Orthorhombic RuNiCu2 from first principles

This crystal was modelled from PtNiCu2 (Pmm2; itself made from Cu by substitution) by replacing Pt by Ru.

Method
VASP relaxed the cell in PBE, with PBE PAW potentials (Ni, Cu, Ru_pv), a 500 eV cutoff, Gaussian smearing of 0.1 eV. A copy was also relaxed with the machine-learned potential MACE-MPA-0.

Computing times, on virtual CPUs of a shared server
Method | k-points | One run
PBE (VASP) | 15×11×8 | 1.8 min on 1 CPU
MACE-MPA-0 | n/a | under 1 s on 1 CPU
One run is the wall time to compute the 4-atom cell from scratch, at fixed geometry with those k-points, plus any analysis of its bands, orbitals and charges, which differs between methods.

The properties listed below are for a state with no moment on Ni. The plasma energy is the unscreened one, from the bands' slopes on the Fermi surface, which was sampled on a fine grid of its own, and not on the k-mesh. It is not the plasmon's energy, which is shifted by transitions between bands. Among metals that have been measured, Drude fits to optical data mostly come within 10% of such values for simple and noble metals. They are up to about 40% lower for transition metals and their compounds, and lower still for strongly correlated ones. The mean over directions is a root mean square. The product ρλ of resistivity and mean free path follows from the Fermi surface alone, which was sampled on a fine grid of its own, and not on the k-mesh. It assumes one mean free path λ for all electrons, and gives neither ρ nor λ by itself. The smaller it is, the less resistivity a thin film's or wire's surfaces add. As a guide to real films it is rough: among metals that have been measured, fits to resistivity against thickness match it for some, and are larger for most, at times tenfold. The mean over directions is a harmonic one.

Properties
Property | Method and value
Formation energy (eV/atom) | PBE gives 0.163, MACE-MPA-0 gives 0.163
Volume per atom (Å³) | PBE gives 12.28, MACE-MPA-0 gives 12.30
Drude plasma energy (mean over directions), in eV | PBE gives 4.17
Resistivity times mean free path, ρλ (mean over directions), in 10⁻¹⁶ Ω m² | PBE gives 9.01

It has no band gap in PBE, and the states at the Fermi level are mainly Ru d and Ni d.

Stability
At 0 K, MACE-MPA-0 finds no imaginary vibration in a supercell of 64 atoms. In PBE it is unstable against its elements.

Structure
The crystal is orthorhombic (Pmm2). Its primitive cell in POSCAR format:
RuNiCu2
1.0
2.5522 0 0
0 3.6738 0
0 0 5.2404
Ni Cu Ru
1 2 1
Direct
0 0 0.5095
0 0 0.0098
0.5 0.5 0.2448
0.5 0.5 0.7359